Tetragonal Y2CuAl from first principles

Y2CuAl was built from Y2ZnAl (P4/mmm) by replacing Zn by Cu.

r2SCAN: meta-GGA DFT (our DFT code), gave the structure
HSE06: hybrid DFT (our DFT code), relaxed for itself

Computing times, on virtual CPUs of a shared AMD EPYC server
Method | k-points | One run
r2SCAN (our DFT code) | 10×10×5 | 24 s on 1 CPU
rSCAN (VASP) | 10×10×5 | not given
HSE06 (our DFT code) | 8×8×4 | 38 s on 2 CPUs
HSE12s (our DFT code) | 8×8×4 | 41 s on 2 CPUs
One run is the wall time to compute the 4-atom cell from scratch, at fixed geometry with those k-points, plus any analysis of its bands, orbitals and charges, which differs between methods.

The plasma energy is the unscreened one, from the bands' slopes on the Fermi surface, which was sampled on a fine grid of its own, and not on the k-mesh. It is not the plasmon's energy, which is shifted by transitions between bands. Among metals that have been measured, Drude fits to optical data mostly come within 10% of such values for simple and noble metals. They are up to about 40% lower for transition metals and their compounds, and lower still for strongly correlated ones. The mean over directions is a root mean square. The product ρλ of resistivity and mean free path follows from the Fermi surface alone, which was sampled on a fine grid of its own, and not on the k-mesh. It assumes one mean free path λ for all electrons, and gives neither ρ nor λ by itself. The smaller it is, the less resistivity a thin film's or wire's surfaces add. As a guide to real films it is rough: among metals that have been measured, fits to resistivity against thickness match it for some, and are larger for most, at times tenfold. The mean over directions is a harmonic one. HSE06 tends to make a metal's bands too wide and its moments too large, so a GGA is often nearer to measurement.

{"space_group": "P4/mmm (No. 123)", "abc_angstrom": [3.472, 3.472, 7.371], "angles": [90, 90, 90], "sites": [["Al", "1d", 0.5, 0.5, 0.5], ["Cu", "1c", 0.5, 0.5, 0], ["Y", "2g", 0, 0, 0.2358]]}

Method | Formation energy (eV/atom) | Volume per atom (Å³) | Drude plasma energy (mean over directions), in eV | Resistivity times mean free path, ρλ (mean over directions), in 10⁻¹⁶ Ω m²
r2SCAN | −0.353 | 22.21 | 3.83 | 16.0
HSE06 | −0.386 | 22.54 | n/a | n/a

It has no band gap in r2SCAN. It has none in HSE06 or HSE12s either.

At 0 K, PBEsol in our DFT code finds an imaginary vibration in a supercell of 128 atoms, which may only come from too few k-points, though PBEsol in the program VASP finds no imaginary vibration at the zone centre.